BiSb3O4Br4 (I4mm)

BiSb3O4Br4 was modelled from BiOBr (P4/nmm) by replacing 75% of the Bi by Sb in an ordered pattern.

Method
Structure relaxed by PBE+D3(BJ) in the program VASP. Relaxed separately: the machine-learned potential SevenNet-l3i5+D3(BJ).

Computing times, on virtual CPUs of a shared server
Method | k-points | Work | Runs | Total CPU time
PBE+D3(BJ) (VASP) | 5×5×5 | 5 cells of 12 atoms, relaxed, some with phonons, elastic constants and permittivity | 146 | 15 h
SevenNet-l3i5+D3(BJ) | n/a | 5 cells of 12 atoms, relaxed, some with phonons and elastic constants | 192 | 5 min
This crystal was computed as one of a series. A total includes any relaxation, mostly from another method's geometry, and further runs for band edges, spin states, other properties or references, whose cells and meshes can differ.

Spin-orbit coupling is left out of the properties listed below, though the crystal holds Bi. The formation energy's elemental references include the Br2 molecule.

Structure
Tetragonal, I4mm (No. 107), with a = 5.427 Å, c = 16.391 Å
O 8c (0.245, 0.245, 0.2486)
Br 2a (0, 0, 0.0782), 2a (0, 0, 0.5825), 4b (0, 1/2, 0.4213)
Sb 4b (0, 1/2, 0.1751), 2a (0, 0, 0.3186)
Bi 2a (0, 0, 0.8335)

Bi has 4 Br at 3.07 and 4 O at 2.40 Å.

Stability
At 0 K, PBE+D3(BJ) finds a vibration that is very soft or unstable. Its PBE+D3(BJ) energy of mixing from BiOBr and SbOBr in the P4/nmm structure is −6 meV/atom.

Properties
Property | PBE+D3(BJ) | SevenNet-l3i5+D3(BJ)
Band gap (eV) | 1.56 | n/a
Formation energy (eV/atom) | −1.227 | −1.239
Volume per atom (Å³) | 20.11 | 20.16
Harmonic-mean electron mass (m_e) | 0.383 | n/a
Harmonic-mean hole mass (m_e) | 0.90 | n/a
Mean electronic permittivity | 7.18 | n/a

In PBE+D3(BJ) the gap is indirect; the valence edge is mainly Br p, O p and Sb s.